Relaxed structures: Mn2CoGe

Biaxial strain was applied to Mn2CoGe in the (001) plane. Positive strain is tensile. The atoms and the rest of the lattice relaxed, so that the only stress is the imposed one.

Mn2CoGe (P4/mmm), spin-polarized, relaxed in BEEF-vdW (VASP):
{"group": "P4/mmm", "cell": {"a": 3.65, "c": 3.674}, "sites": [["Co", "1a", 0, 0, 0], ["Ge", "1c", 0.5, 0.5, 0], ["Mn", "2e", 0, 0.5, 0.5]]}

Mn2CoGe (P4/mmm), spin-polarized, relaxed in HSE12 (our DFT code) (doubtful):
{"group": "P4/mmm", "cell": {"a": 4.063, "c": 3.683}, "sites": [["Co", "1a", 0, 0, 0], ["Ge", "1c", 0.5, 0.5, 0], ["Mn", "2e", 0, 0.5, 0.5]]}

Mn2CoGe (P4/mmm), -3% biaxial strain in the (001) plane, spin-polarized, relaxed in PBEsol (VASP):
{"group": "P4/mmm", "cell": {"a": 3.468, "c": 3.729}, "sites": [["Co", "1a", 0, 0, 0], ["Ge", "1c", 0.5, 0.5, 0], ["Mn", "2e", 0, 0.5, 0.5]]}

Mn2CoGe (P4/mmm), -3% biaxial strain in the (001) plane, spin-polarized, relaxed in rVV10 (our DFT code):
{"group": "P4/mmm", "cell": {"a": 3.539, "c": 3.788}, "sites": [["Co", "1a", 0, 0, 0], ["Ge", "1c", 0.5, 0.5, 0], ["Mn", "2e", 0, 0.5, 0.5]]}

Mn2CoGe (P4/mmm), -3% biaxial strain in the (001) plane, spin-polarized, relaxed in HSE12 (our DFT code) (doubtful):
{"group": "P4/mmm", "cell": {"a": 3.941, "c": 3.785}, "sites": [["Co", "1a", 0, 0, 0], ["Ge", "1c", 0.5, 0.5, 0], ["Mn", "2e", 0, 0.5, 0.5]]}

Mn2CoGe (P4/mmm), -3% biaxial strain in the (001) plane, spin-polarized, relaxed in HSE06 (our DFT code) (doubtful):
{"group": "P4/mmm", "cell": {"a": 3.911, "c": 3.76}, "sites": [["Co", "1a", 0, 0, 0], ["Ge", "1c", 0.5, 0.5, 0], ["Mn", "2e", 0, 0.5, 0.5]]}

Mn2CoGe (P4/mmm), -1.5% biaxial strain in the (001) plane, spin-polarized, relaxed in PBEsol (VASP):
{"group": "P4/mmm", "cell": {"a": 3.522, "c": 3.672}, "sites": [["Co", "1a", 0, 0, 0], ["Ge", "1c", 0.5, 0.5, 0], ["Mn", "2e", 0, 0.5, 0.5]]}

Mn2CoGe (P4/mmm), -1.5% biaxial strain in the (001) plane, spin-polarized, relaxed in rVV10 (our DFT code):
{"group": "P4/mmm", "cell": {"a": 3.593, "c": 3.731}, "sites": [["Co", "1a", 0, 0, 0], ["Ge", "1c", 0.5, 0.5, 0], ["Mn", "2e", 0, 0.5, 0.5]]}

Mn2CoGe (P4/mmm), -1.5% biaxial strain in the (001) plane, spin-polarized, relaxed in HSE12 (our DFT code) (doubtful):
{"group": "P4/mmm", "cell": {"a": 4.002, "c": 3.732}, "sites": [["Co", "1a", 0, 0, 0], ["Ge", "1c", 0.5, 0.5, 0], ["Mn", "2e", 0, 0.5, 0.5]]}

Mn2CoGe (P4/mmm), -1.5% biaxial strain in the (001) plane, spin-polarized, relaxed in HSE06 (our DFT code) (doubtful):
{"group": "P4/mmm", "cell": {"a": 3.972, "c": 3.71}, "sites": [["Co", "1a", 0, 0, 0], ["Ge", "1c", 0.5, 0.5, 0], ["Mn", "2e", 0, 0.5, 0.5]]}

Mn2CoGe (P4/mmm), +1.5% biaxial strain in the (001) plane, spin-polarized, relaxed in PBEsol (VASP) (doubtful):
{"group": "P4/mmm", "cell": {"a": 3.629, "c": 3.562}, "sites": [["Co", "1a", 0, 0, 0], ["Ge", "1c", 0.5, 0.5, 0], ["Mn", "2e", 0, 0.5, 0.5]]}

Mn2CoGe (P4/mmm), +1.5% biaxial strain in the (001) plane, spin-polarized, relaxed in rVV10 (our DFT code):
{"group": "P4/mmm", "cell": {"a": 3.703, "c": 3.625}, "sites": [["Co", "1a", 0, 0, 0], ["Ge", "1c", 0.5, 0.5, 0], ["Mn", "2e", 0, 0.5, 0.5]]}

Mn2CoGe (P4/mmm), +1.5% biaxial strain in the (001) plane, spin-polarized, relaxed in HSE12 (our DFT code) (doubtful):
{"group": "P4/mmm", "cell": {"a": 4.123, "c": 3.643}, "sites": [["Co", "1a", 0, 0, 0], ["Ge", "1c", 0.5, 0.5, 0], ["Mn", "2e", 0, 0.5, 0.5]]}

Mn2CoGe (P4/mmm), +1.5% biaxial strain in the (001) plane, spin-polarized, relaxed in HSE06 (our DFT code) (doubtful):
{"group": "P4/mmm", "cell": {"a": 4.093, "c": 3.629}, "sites": [["Co", "1a", 0, 0, 0], ["Ge", "1c", 0.5, 0.5, 0], ["Mn", "2e", 0, 0.5, 0.5]]}

Mn2CoGe (P4/mmm), +3% biaxial strain in the (001) plane, spin-polarized, relaxed in PBEsol (VASP) (doubtful):
{"group": "P4/mmm", "cell": {"a": 3.683, "c": 3.506}, "sites": [["Co", "1a", 0, 0, 0], ["Ge", "1c", 0.5, 0.5, 0], ["Mn", "2e", 0, 0.5, 0.5]]}

Mn2CoGe (P4/mmm), +3% biaxial strain in the (001) plane, spin-polarized, relaxed in rVV10 (our DFT code):
{"group": "P4/mmm", "cell": {"a": 3.757, "c": 3.57}, "sites": [["Co", "1a", 0, 0, 0], ["Ge", "1c", 0.5, 0.5, 0], ["Mn", "2e", 0, 0.5, 0.5]]}

Mn2CoGe (P4/mmm), +3% biaxial strain in the (001) plane, spin-polarized, relaxed in BEEF-vdW (VASP):
{"group": "P4/mmm", "cell": {"a": 3.759, "c": 3.582}, "sites": [["Co", "1a", 0, 0, 0], ["Ge", "1c", 0.5, 0.5, 0], ["Mn", "2e", 0, 0.5, 0.5]]}

Mn2CoGe (P4/mmm), +3% biaxial strain in the (001) plane, spin-polarized, relaxed in HSE12 (our DFT code) (doubtful):
{"group": "P4/mmm", "cell": {"a": 4.184, "c": 3.578}, "sites": [["Co", "1a", 0, 0, 0], ["Ge", "1c", 0.5, 0.5, 0], ["Mn", "2e", 0, 0.5, 0.5]]}

Mn2CoGe (P4/mmm), +3% biaxial strain in the (001) plane, spin-polarized, relaxed in HSE06 (our DFT code) (doubtful):
{"group": "P4/mmm", "cell": {"a": 4.153, "c": 3.549}, "sites": [["Co", "1a", 0, 0, 0], ["Ge", "1c", 0.5, 0.5, 0], ["Mn", "2e", 0, 0.5, 0.5]]}

Mn2CoGe (P4/mmm), +3% biaxial strain in the (001) plane, other dimensions held, spin-polarized, relaxed in PBEsol (VASP) (doubtful):
{"group": "P4/mmm", "cell": {"a": 3.683, "c": 3.617}, "sites": [["Co", "1a", 0, 0, 0], ["Ge", "1c", 0.5, 0.5, 0], ["Mn", "2e", 0, 0.5, 0.5]]}

Mn2CoGe (P4/mmm), +3% biaxial strain in the (001) plane, other dimensions held, spin-polarized, relaxed in rVV10 (our DFT code):
{"group": "P4/mmm", "cell": {"a": 3.757, "c": 3.678}, "sites": [["Co", "1a", 0, 0, 0], ["Ge", "1c", 0.5, 0.5, 0], ["Mn", "2e", 0, 0.5, 0.5]]}

Mn2CoGe (P4/mmm), +3% biaxial strain in the (001) plane, other dimensions held, spin-polarized, relaxed in HSE12 (our DFT code) (doubtful):
{"group": "P4/mmm", "cell": {"a": 4.184, "c": 3.684}, "sites": [["Co", "1a", 0, 0, 0], ["Ge", "1c", 0.5, 0.5, 0], ["Mn", "2e", 0, 0.5, 0.5]]}

Mn2CoGe (P4/mmm), +3% biaxial strain in the (001) plane, other dimensions held, spin-polarized, relaxed in HSE06 (our DFT code) (doubtful):
{"group": "P4/mmm", "cell": {"a": 4.153, "c": 3.669}, "sites": [["Co", "1a", 0, 0, 0], ["Ge", "1c", 0.5, 0.5, 0], ["Mn", "2e", 0, 0.5, 0.5]]}
